Relaxed structures from a DFT study of Mo on Al's site in AlAs (F-43m)

They can include metastable forms, forms that only their symmetry keeps from distorting, and reference structures, such as a clean host or a free molecule. Many lattices were held, and may come from another functional.

A supercell with the defect (31 Al, 32 As and 1 Mo atoms, charge +1, net moment 2 μB), relaxed in r2SCAN:
64
Lattice="0 11.3537 0 -11.3537 0 0 0 0 11.3537" pbc="T T T"
Al -2.859 2.857 0.027
Al -5.677 5.674 0
Al 0 5.675 0
Al -8.494 8.492 0.027
Al -5.677 11.351 0
Mo 0 11.352 0
As -9.923 1.428 1.431
As -4.266 1.418 1.42
As -7.095 4.256 1.424
As -1.42 4.264 1.42
As -9.933 7.085 1.421
As -4.259 7.092 1.424
As -7.087 9.931 1.421
As -1.431 9.92 1.431
Al -5.677 2.839 2.842
Al -8.512 5.674 2.842
Al -2.842 5.675 2.842
Al -5.677 8.509 2.842
Al -2.859 0.024 2.859
Al -0.027 2.857 2.859
Al -11.327 8.492 2.86
Al -8.495 11.325 2.859
As -7.095 1.421 4.259
As -1.42 1.418 4.266
As -9.93 4.256 4.259
As -4.259 4.256 4.259
As -7.095 7.092 4.259
As -1.424 7.092 4.259
As -9.934 9.931 4.267
As -4.259 9.927 4.259
Al -8.512 2.839 5.677
Al -2.842 2.839 5.677
Al -5.677 5.674 5.677
Al 0 5.674 5.677
Al -8.512 8.509 5.677
Al -2.842 8.509 5.677
Al -5.677 11.351 5.677
Al 0 11.351 5.677
As -9.934 1.418 7.088
As -4.259 1.421 7.095
As -7.095 4.256 7.095
As -1.424 4.256 7.095
As -9.93 7.092 7.095
As -4.259 7.092 7.095
As -7.095 9.927 7.095
As -1.42 9.931 7.088
Al -8.495 0.024 8.495
Al -5.677 2.839 8.512
Al -11.327 2.857 8.495
Al -8.512 5.675 8.512
Al -2.842 5.674 8.512
Al -5.677 8.509 8.512
Al -0.027 8.492 8.495
Al -2.859 11.325 8.495
As -7.088 1.418 9.934
As -1.431 1.429 9.923
As -9.934 4.264 9.934
As -4.259 4.256 9.93
As -7.095 7.092 9.93
As -1.42 7.085 9.934
As -9.923 9.92 9.923
As -4.266 9.931 9.934
Al -8.495 2.857 11.327
Al -2.859 8.492 11.327

A supercell with the defect (107 Al, 108 As and 1 Mo atoms, charge +1, net moment 2 μB), relaxed in r2SCAN:
216
Lattice="0 17.0306 0 -17.0306 0 0 0 0 17.0306" pbc="T T T"
Al -11.341 0 0
Al -5.69 0 0
Al -8.515 2.841 0
Al -2.862 2.862 0.03
Al -5.68 5.68 0.004
Al 0 5.689 0
Al -14.189 8.515 0
Al -8.515 8.516 0.001
Al -2.841 8.515 0
Al 0 11.341 0
Al -11.351 11.351 0.004
Al -14.169 14.168 0.03
Al -8.515 14.19 0
As -15.599 1.431 1.434
As -9.932 1.42 1.42
As -4.271 1.42 1.421
As -12.771 4.26 1.423
As -7.098 4.259 1.42
As -1.421 4.271 1.421
As -15.611 7.099 1.42
As -9.935 7.096 1.419
As -4.26 7.098 1.42
As -12.771 9.932 1.42
As -7.095 9.935 1.419
As -1.42 9.931 1.42
As -15.61 12.76 1.422
As -9.933 12.771 1.42
As -4.258 12.772 1.423
As -12.76 15.61 1.421
As -7.099 15.61 1.42
As -1.426 15.604 1.426
Al -8.515 0 2.841
Al -11.348 2.838 2.838
Al -5.686 2.845 2.846
Al -14.192 5.683 2.838
Al -8.516 5.679 2.84
Al -2.846 5.686 2.846
Al -11.351 8.514 2.84
Al -5.679 8.517 2.84
Al 0 8.515 2.841
Al -14.185 11.344 2.846
Al -2.838 11.349 2.838
Al -8.514 11.352 2.84
Al -11.344 14.185 2.846
Al -5.682 14.193 2.838
Al -2.86 0.028 2.86
Al -0.03 2.862 2.863
Al -17.003 14.17 2.86
Al -14.169 17.001 2.863
As -12.771 1.424 4.26
As -7.098 1.419 4.26
As -1.422 1.42 4.271
As -15.607 4.259 4.26
As -9.935 4.258 4.258
As -4.26 4.259 4.259
As -12.773 7.096 4.258
As -7.097 7.097 4.258
As -1.42 7.098 4.26
As -15.612 9.932 4.26
As -9.934 9.934 4.258
As -4.258 9.935 4.258
As -12.772 12.771 4.259
As -7.096 12.773 4.258
As -1.424 12.772 4.258
As -15.61 15.609 4.271
As -9.933 15.611 4.26
As -4.258 15.607 4.258
Al -5.679 0.003 5.679
Al 0 0 5.689
Al -14.192 2.838 5.683
Al -8.516 2.84 5.679
Al -2.846 2.846 5.686
Al -11.353 5.678 5.678
Al -5.679 5.68 5.679
Al -0.004 5.68 5.68
Al -14.19 8.515 5.679
Al -8.515 8.515 5.678
Al -2.84 8.517 5.679
Al -17.027 11.352 5.679
Al -11.351 11.352 5.679
Al -5.678 11.353 5.678
Al -14.185 14.185 5.686
Al -8.514 14.191 5.679
Al -2.838 14.193 5.682
Al -11.351 17.026 5.68
As -15.611 1.42 7.099
As -9.935 1.42 7.096
As -4.26 1.419 7.098
As -12.773 4.258 7.096
As -7.097 4.258 7.097
As -1.42 4.259 7.098
As -15.611 7.096 7.096
As -9.935 7.096 7.096
As -4.258 7.097 7.097
As -12.772 9.934 7.097
As -7.096 9.934 7.096
As -1.419 9.935 7.095
As -15.612 12.771 7.098
As -9.934 12.772 7.097
As -4.258 12.773 7.096
As -12.771 15.611 7.098
As -7.095 15.611 7.095
As -1.42 15.61 7.099
Al -14.189 0 8.515
Al -8.515 -0.001 8.515
Al -2.841 0 8.515
Al -11.352 2.84 8.515
Al -5.679 2.84 8.516
Al 0 2.841 8.515
Al -14.19 5.679 8.515
Al -8.515 5.678 8.515
Al -2.84 5.679 8.516
Al -11.352 8.515 8.515
Al -5.678 8.515 8.515
Al -0.001 8.516 8.515
Al -14.191 11.352 8.516
Al -8.515 11.353 8.515
Al -2.84 11.352 8.514
Al -11.351 14.191 8.516
Al -5.679 14.191 8.514
Al 0 14.19 8.515
As -12.771 1.419 9.933
As -7.096 1.42 9.935
As -1.42 1.42 9.932
As -15.611 4.259 9.933
As -9.934 4.258 9.934
As -4.258 4.258 9.935
As -12.772 7.097 9.934
As -7.096 7.096 9.935
As -1.419 7.096 9.935
As -15.611 9.935 9.935
As -9.935 9.934 9.935
As -4.258 9.934 9.934
As -12.773 12.773 9.935
As -7.097 12.772 9.934
As -1.42 12.771 9.933
As -15.611 15.611 9.932
As -9.935 15.611 9.935
As -4.26 15.611 9.933
Al 0 0 11.341
Al -14.185 2.846 11.345
Al -2.838 2.838 11.348
Al -14.192 14.193 11.348
Al -2.846 14.185 11.344
Al -11.35 0.004 11.35
Al -8.515 2.84 11.352
Al -17.027 5.68 11.35
Al -11.351 5.679 11.351
Al -5.678 5.678 11.353
Al -14.19 8.516 11.352
Al -8.515 8.515 11.352
Al -2.84 8.514 11.351
Al -11.353 11.353 11.353
Al -5.679 11.352 11.351
Al -0.004 11.351 11.351
Al -8.516 14.191 11.351
Al -5.68 17.026 11.351
As -15.61 1.421 12.761
As -9.933 1.419 12.771
As -4.26 1.424 12.771
As -12.771 4.259 12.771
As -7.096 4.258 12.773
As -1.423 4.26 12.771
As -15.611 7.098 12.771
As -9.934 7.097 12.772
As -4.258 7.096 12.773
As -12.773 9.935 12.773
As -7.097 9.934 12.772
As -1.42 9.932 12.771
As -15.607 12.771 12.771
As -9.935 12.773 12.773
As -4.259 12.771 12.772
As -12.771 15.607 12.771
As -7.098 15.611 12.771
As -1.421 15.61 12.76
Al -14.169 0.028 14.169
Al -8.515 0 14.189
Al -11.345 2.846 14.185
Al -5.683 2.838 14.192
Al -17.003 2.862 14.169
Al -14.185 5.686 14.185
Al -8.515 5.679 14.19
Al -2.838 5.683 14.192
Al -11.352 8.516 14.19
Al -5.679 8.515 14.19
Al 0 8.515 14.189
Al -14.192 11.348 14.192
Al -2.846 11.344 14.185
Al -8.516 11.352 14.19
Al -11.348 14.193 14.192
Al -5.686 14.185 14.185
Al -0.03 14.168 14.169
Al -2.863 17.001 14.169
As -12.761 1.421 15.61
As -7.099 1.42 15.611
As -1.434 1.431 15.599
As -15.61 4.27 15.61
As -9.933 4.259 15.611
As -4.26 4.259 15.607
As -12.771 7.098 15.611
As -7.096 7.096 15.611
As -1.42 7.099 15.611
As -15.611 9.931 15.611
As -9.935 9.935 15.611
As -4.26 9.932 15.612
As -12.771 12.771 15.607
As -7.098 12.771 15.612
As -1.422 12.76 15.61
As -15.599 15.597 15.599
As -9.932 15.611 15.611
As -4.271 15.609 15.61
Mo -17.026 0.005 17.026
Al -14.169 2.862 17.003
Al -11.35 5.68 17.027
Al -5.679 11.352 17.027
Al -2.86 14.17 17.003

A supercell with the defect (31 Al, 32 As and 1 Mo atoms, charge +1, net moment 2 μB), relaxed in HSE06 with r2SCAN's correction to the forces for the k-mesh:
64
Lattice="0 11.3524 0 -11.3524 0 0 0 0 11.3524" pbc="T T T"
Al -5.676 0.001 0
Al -2.858 2.859 0.028
Al -5.676 5.677 -0.001
Al 0 5.677 0
Al -8.493 8.494 0.028
As -9.923 1.429 1.43
As -4.267 1.42 1.421
As -7.095 4.257 1.423
As -1.421 4.266 1.421
As -9.933 7.086 1.421
As -4.258 7.094 1.423
As -7.087 9.932 1.421
As -1.429 9.923 1.429
Al -5.677 2.842 2.841
Al -8.51 5.676 2.841
Al -2.842 5.678 2.842
Al -5.675 8.511 2.842
Al -2.858 0.028 2.858
Al -0.028 2.859 2.858
Al -11.325 8.495 2.858
Al -8.494 11.325 2.858
As -7.095 1.423 4.258
As -1.421 1.42 4.267
As -9.93 4.257 4.258
As -4.259 4.258 4.259
As -7.095 7.093 4.259
As -1.423 7.094 4.258
As -9.933 9.932 4.267
As -4.258 9.929 4.258
Al -5.676 0.001 5.676
Al 0 0.001 5.676
Al -8.51 2.842 5.675
Al -2.841 2.842 5.677
Al -5.676 5.677 5.676
Al 0.001 5.677 5.676
Al -8.51 8.511 5.676
Al -2.842 8.511 5.675
As -9.933 1.42 7.087
As -4.258 1.423 7.095
As -7.095 4.258 7.095
As -1.423 4.257 7.095
As -9.93 7.095 7.095
As -4.259 7.094 7.095
As -7.095 9.929 7.095
As -1.421 9.932 7.087
Al -8.493 0.028 8.493
Al -5.675 2.842 8.51
Al -11.324 2.86 8.493
Al -8.51 5.678 8.51
Al -2.841 5.676 8.51
Al -5.677 8.511 8.51
Al -0.028 8.494 8.493
Al -2.858 11.325 8.494
As -7.087 1.42 9.933
As -1.43 1.43 9.923
As -9.933 4.266 9.933
As -4.258 4.257 9.93
As -7.095 7.095 9.93
As -1.421 7.086 9.933
As -9.924 9.923 9.924
As -4.267 9.932 9.933
Al -8.493 2.86 11.324
Al -2.858 8.495 11.325
Mo 0.001 0.002 11.351

A supercell with the defect (31 Al, 32 As and 1 Mo atoms, charge +1, net moment 2 μB), relaxed in PBEsol with r2SCAN's correction to the forces for the k-mesh:
64
Lattice="0 11.3638 0 -11.3638 0 0 0 0 11.3638" pbc="T T T"
Mo -0.001 0 0.001
Al -2.856 2.859 0.026
Al -5.682 5.682 0
Al -8.505 8.507 0.026
As -9.948 1.416 1.416
As -4.27 1.421 1.421
As -7.104 4.26 1.426
As -1.421 4.271 1.421
As -9.943 7.094 1.421
As -4.261 7.103 1.426
As -7.093 9.943 1.421
As -1.416 9.948 1.416
Al -5.682 2.844 2.844
Al -8.52 5.682 2.844
Al -2.844 5.682 2.844
Al -5.682 8.52 2.844
Al -2.858 0.028 2.858
Al -0.026 2.859 2.856
Al -11.336 8.505 2.859
Al -8.505 11.339 2.856
As -7.103 1.424 4.262
As -1.421 1.421 4.27
As -9.94 4.26 4.262
As -4.263 4.262 4.263
As -7.102 7.1 4.263
As -1.426 7.103 4.261
As -9.943 9.943 4.271
As -4.261 9.938 4.261
Al -11.363 0.001 5.681
Al -5.681 0 5.682
Al -8.519 2.845 5.681
Al -2.844 2.844 5.682
Al -5.682 5.682 5.682
Al 0 5.682 5.682
Al -8.52 8.52 5.682
Al -2.844 8.52 5.682
As -9.943 1.421 7.094
As -4.262 1.424 7.103
As -7.102 4.262 7.102
As -1.426 4.26 7.104
As -9.94 7.102 7.103
As -4.263 7.1 7.102
As -7.104 9.938 7.104
As -1.421 9.943 7.093
Al -8.505 0.027 8.505
Al -5.681 2.845 8.519
Al -11.337 2.859 8.505
Al -8.519 5.683 8.519
Al -2.844 5.682 8.52
Al -5.682 8.52 8.52
Al -0.026 8.507 8.505
Al -2.856 11.339 8.505
As -7.094 1.421 9.943
As -1.416 1.416 9.948
As -9.943 4.271 9.943
As -4.262 4.26 9.94
As -7.103 7.102 9.94
As -1.421 7.094 9.943
As -9.949 9.948 9.949
As -4.271 9.943 9.943
Al -8.505 2.859 11.337
Al -2.859 8.505 11.336
Al -5.681 0.001 11.363
Al -11.363 5.683 11.363
